Relaxed structures: VNi3Se4

In VNi3Se4, one V atom in 4 was replaced by Cr, Mn or Ta. All runs used one cell of 32 atoms, in which the atoms and the lattice relaxed.

VNi3Se4 (P-43m), relaxed in r2SCAN+rVV10:
{"group": "P-43m", "cell": {"a": 5.351}, "sites": [["Ni", "3c", 0, 0.5, 0.5], ["Se", "4e", 0.2468, 0.2468, 0.7532], ["V", "1b", 0.5, 0.5, 0.5]]}

Cr substituting for V in VNi3Se4 (P-43m), 1 in 4, spin-polarized, relaxed in r2SCAN (doubtful: the cells may be in different spin or electronic states, so their differences needn't come from the stated change):
{"group": "I-43m", "cell": {"a": 10.817}, "sites": [["Cr", "2a", 0, 0, 0], ["Ni", "12d", 0, 0.25, 0.5], ["Ni", "12e", 0, 0, 0.2474], ["Se", "8c", 0.1238, 0.1238, 0.1238], ["Se", "24g", 0.1247, 0.1247, 0.6257], ["V", "6b", 0, 0, 0.5]]}

Cr substituting for V in VNi3Se4 (P-43m), 1 in 4, spin-polarized, relaxed in PBEsol:
{"group": "I-43m", "cell": {"a": 10.65}, "sites": [["Cr", "2a", 0, 0, 0], ["Ni", "12d", 0, 0.25, 0.5], ["Ni", "12e", 0, 0, 0.2507], ["Se", "8c", 0.1238, 0.1238, 0.1238], ["Se", "24g", 0.1271, 0.3725, 0.3725], ["V", "6b", 0, 0, 0.5]]}

Cr substituting for V in VNi3Se4 (P-43m), 1 in 4, spin-polarized, relaxed in r2SCAN+rVV10 (doubtful: the cells may be in different spin or electronic states, so their differences needn't come from the stated change):
{"group": "I-43m", "cell": {"a": 10.716}, "sites": [["Cr", "2a", 0, 0, 0], ["Ni", "12d", 0, 0.25, 0.5], ["Ni", "12e", 0, 0, 0.2474], ["Se", "8c", 0.1258, 0.1258, 0.1258], ["Se", "24g", 0.1261, 0.1261, 0.6272], ["V", "6b", 0, 0, 0.5]]}

Mn substituting for V in VNi3Se4 (P-43m), 1 in 4, spin-polarized, relaxed in r2SCAN (doubtful: the cells may be in different spin or electronic states, so their differences needn't come from the stated change):
{"group": "I-43m", "cell": {"a": 10.817}, "sites": [["Mn", "2a", 0, 0, 0], ["Ni", "12d", 0, 0.25, 0.5], ["Ni", "12e", 0, 0, 0.2497], ["Se", "8c", 0.1251, 0.1251, 0.1251], ["Se", "24g", 0.125, 0.3746, 0.3746], ["V", "6b", 0, 0, 0.5]]}

Mn substituting for V in VNi3Se4 (P-43m), 1 in 4, spin-polarized, relaxed in PBEsol:
{"group": "I-43m", "cell": {"a": 10.636}, "sites": [["Mn", "2a", 0, 0, 0], ["Ni", "12d", 0, 0.25, 0.5], ["Ni", "12e", 0, 0, 0.2494], ["Se", "8c", 0.1234, 0.1234, 0.1234], ["Se", "24g", 0.1274, 0.3724, 0.3724], ["V", "6b", 0, 0, 0.5]]}

Mn substituting for V in VNi3Se4 (P-43m), 1 in 4, spin-polarized, relaxed in r2SCAN+rVV10 (doubtful: the cells may be in different spin or electronic states, so their differences needn't come from the stated change):
{"group": "I-43m", "cell": {"a": 10.715}, "sites": [["Mn", "2a", 0, 0, 0], ["Ni", "12d", 0, 0.25, 0.5], ["Ni", "12e", 0, 0, 0.2495], ["Se", "8c", 0.1267, 0.1267, 0.1267], ["Se", "24g", 0.1267, 0.3732, 0.3732], ["V", "6b", 0, 0, 0.5]]}

Ta substituting for V in VNi3Se4 (P-43m), 1 in 4, relaxed in r2SCAN:
{"group": "I-43m", "cell": {"a": 10.825}, "sites": [["Ni", "12d", 0, 0.25, 0.5], ["Ni", "12e", 0, 0, 0.2475], ["Se", "8c", 0.1323, 0.1323, 0.1323], ["Se", "24g", 0.124, 0.124, 0.6247], ["Ta", "2a", 0, 0, 0], ["V", "6b", 0, 0, 0.5]]}

Ta substituting for V in VNi3Se4 (P-43m), 1 in 4, relaxed in PBEsol:
{"group": "I-43m", "cell": {"a": 10.687}, "sites": [["Ni", "12d", 0, 0.25, 0.5], ["Ni", "12e", 0, 0, 0.2492], ["Se", "8c", 0.1336, 0.1336, 0.1336], ["Se", "24g", 0.1261, 0.1261, 0.6263], ["Ta", "2a", 0, 0, 0], ["V", "6b", 0, 0, 0.5]]}

Ta substituting for V in VNi3Se4 (P-43m), 1 in 4, relaxed in r2SCAN+rVV10:
{"group": "I-43m", "cell": {"a": 10.734}, "sites": [["Ni", "12d", 0, 0.25, 0.5], ["Ni", "12e", 0, 0, 0.2481], ["Se", "8c", 0.1335, 0.1335, 0.1335], ["Se", "24g", 0.1255, 0.1255, 0.626], ["Ta", "2a", 0, 0, 0], ["V", "6b", 0, 0, 0.5]]}
